Relaxed structures: SnGeSi2O8

In SnGeSi2O8, one Sn atom in 4 was replaced by In or Bi. All runs used one cell of 48 atoms, in which the atoms and the lattice relaxed.

In substituting for Sn in SnGeSi2O8 (Pmmm), 1 in 4, relaxed in PBE (VASP):
{"group": "Fmmm", "cell": {"a": 11.525, "b": 12.64, "c": 12.809}, "sites": [["Ge", "16n", 0.1244, 0, 0.2497], ["In", "4b", 0, 0, 0.5], ["O", "8i", 0, 0, 0.1561], ["O", "8i", 0, 0, 0.3385], ["O", "16j", 0.25, 0.25, 0.0965], ["O", "16m", 0, 0.2492, 0.0955], ["O", "16n", 0.25, 0, 0.3417], ["O", "16o", 0.1256, 0.1108, 0], ["O", "16o", 0.1282, 0.1142, 0.5], ["O", "32p", 0.125, 0.1593, 0.2496], ["Si", "8c", 0, 0.25, 0.25], ["Si", "8f", 0.25, 0.25, 0.25], ["Si", "16o", 0.1254, 0.2498, 0.5], ["Sn", "4a", 0, 0, 0], ["Sn", "8g", 0.2477, 0, 0.5]]}

Bi substituting for Sn in SnGeSi2O8 (Pmmm), 1 in 4, spin-polarized, relaxed in PBE (VASP):
{"group": "Fmmm", "cell": {"a": 11.594, "b": 12.706, "c": 12.865}, "sites": [["Bi", "4b", 0, 0, 0.5], ["Ge", "16n", 0.1256, 0, 0.2468], ["O", "8i", 0, 0, 0.1552], ["O", "8i", 0, 0, 0.3346], ["O", "16j", 0.25, 0.25, 0.0959], ["O", "16m", 0, 0.2497, 0.4055], ["O", "16n", 0.2485, 0, 0.3419], ["O", "16o", 0.1246, 0.1098, 0], ["O", "16o", 0.1327, 0.1151, 0.5], ["O", "32p", 0.125, 0.1591, 0.2492], ["Si", "8c", 0, 0.25, 0.25], ["Si", "8f", 0.25, 0.25, 0.25], ["Si", "16o", 0.1256, 0.2479, 0], ["Sn", "4a", 0, 0, 0], ["Sn", "8g", 0.2488, 0, 0]]}
